Relaxed structures: KZnF3

In KZnF3, every Zn atom was replaced by Mg or Cd. Each began in the structure of KZnF3, and the atoms and the lattice relaxed within its symmetry.

KZnF3 (Pm-3m), relaxed in WC (Quantum ESPRESSO):
{"group": "Pm-3m", "cell": {"a": 4.055}, "sites": [["F", "3c", 0, 0.5, 0.5], ["K", "1a", 0, 0, 0], ["Zn", "1b", 0.5, 0.5, 0.5]]}

KCdF3 (Pm-3m), unstable to distortion according to a learned potential, relaxed in WC (Quantum ESPRESSO):
{"group": "Pm-3m", "cell": {"a": 4.4}, "sites": [["Cd", "1b", 0.5, 0.5, 0.5], ["F", "3c", 0, 0.5, 0.5], ["K", "1a", 0, 0, 0]]}

KCdF3 (Pm-3m), held on the lattice of KZnF3, relaxed in PBEsol (GPAW):
{"group": "Pm-3m", "cell": {"a": 4.052}, "sites": [["Cd", "1b", 0.5, 0.5, 0.5], ["F", "3c", 0, 0.5, 0.5], ["K", "1a", 0, 0, 0]]}

KCdF3 (Pm-3m), held on the lattice of KZnF3, relaxed in WC (Quantum ESPRESSO):
{"group": "Pm-3m", "cell": {"a": 4.055}, "sites": [["Cd", "1b", 0.5, 0.5, 0.5], ["F", "3c", 0, 0.5, 0.5], ["K", "1a", 0, 0, 0]]}

KCdF3 (Pm-3m), held on the lattice of KZnF3, relaxed in r2SCAN (VASP):
{"group": "Pm-3m", "cell": {"a": 4.05}, "sites": [["Cd", "1b", 0.5, 0.5, 0.5], ["F", "3c", 0, 0.5, 0.5], ["K", "1a", 0, 0, 0]]}
